Crystal record: NiVAsO6 (Cc)

NiVAsO6 was modelled from NiVBiO6 (Cc; itself made from MnV2O6 by substitution) by replacing Bi by As.

The DFT code relaxed the cell in PBEsol, with the DFT code's soft PAW datasets, plane waves to 420 eV, Gaussian smearing of 0.02 eV. That geometry also served for the hybrid HSE06. A copy was also relaxed with the machine-learned potential SevenNet-l3i5.

Computing times, on virtual CPUs of a shared Intel Xeon (Granite Rapids) server
Method | k-points | One run
PBEsol | 4×4×5 | 1.8 min on 6 CPUs
r2SCAN+rVV10 | 4×4×5 | 3.7 min on 4 CPUs
HSE06 | 2×2×3 | 16 min on 1 CPU
SevenNet-l3i5 | n/a | 1.2 s on 1 CPU
One run is the wall time to compute the 18-atom cell from scratch, at fixed geometry with those k-points, plus any analysis of its bands, orbitals and charges, which differs between methods.

An atom moved by 1.0 Å as the cell relaxed, so its bonds may not be those that it was built with. Bulk NiVAsO6 was computed with parallel spins. At its relaxed geometry under PBEsol, one antiparallel start ends within 15 meV per magnetic atom, so the true order is left open.

The crystal is monoclinic (Cc). Its primitive cell in POSCAR format:
NiVAsO6
1.0
4.9539 -4.4221 0.0942
4.9539 4.4221 0.0942
-1.9562 0 5.1045
O V Ni As
12 2 2 2
Direct
0.9717 0.8128 0.8552
0.9195 0.3763 0.6972
0.8128 0.9717 0.3552
0.6386 0.6321 0.9609
0.622 0.079 0.7613
0.6321 0.6386 0.4609
0.3407 0.382 0.5747
0.3763 0.9195 0.1972
0.382 0.3407 0.0747
0.1889 0.0305 0.6351
0.079 0.622 0.2613
0.0305 0.1889 0.1351
0.3872 0.1952 0.7621
0.1952 0.3872 0.2621
0.9114 0.0882 0.7476
0.0882 0.9114 0.2476
0.8099 0.614 0.756
0.614 0.8099 0.256

At 0 K, SevenNet-l3i5 finds no imaginary vibration at the zone centre.

Method | Band gap (eV) | Formation energy (eV/atom) | Spin moment per atom (μB) | Volume per atom (Å³)
PBEsol | 0.87 | −1.528 | 0.22 | 12.52
HSE06 | 3.48 | n/a | 0.22 | n/a
SevenNet-l3i5 | n/a | n/a | n/a | 13.51

In PBEsol the valence edge is mainly Ni d; the conduction edge is mainly Ni d and V d.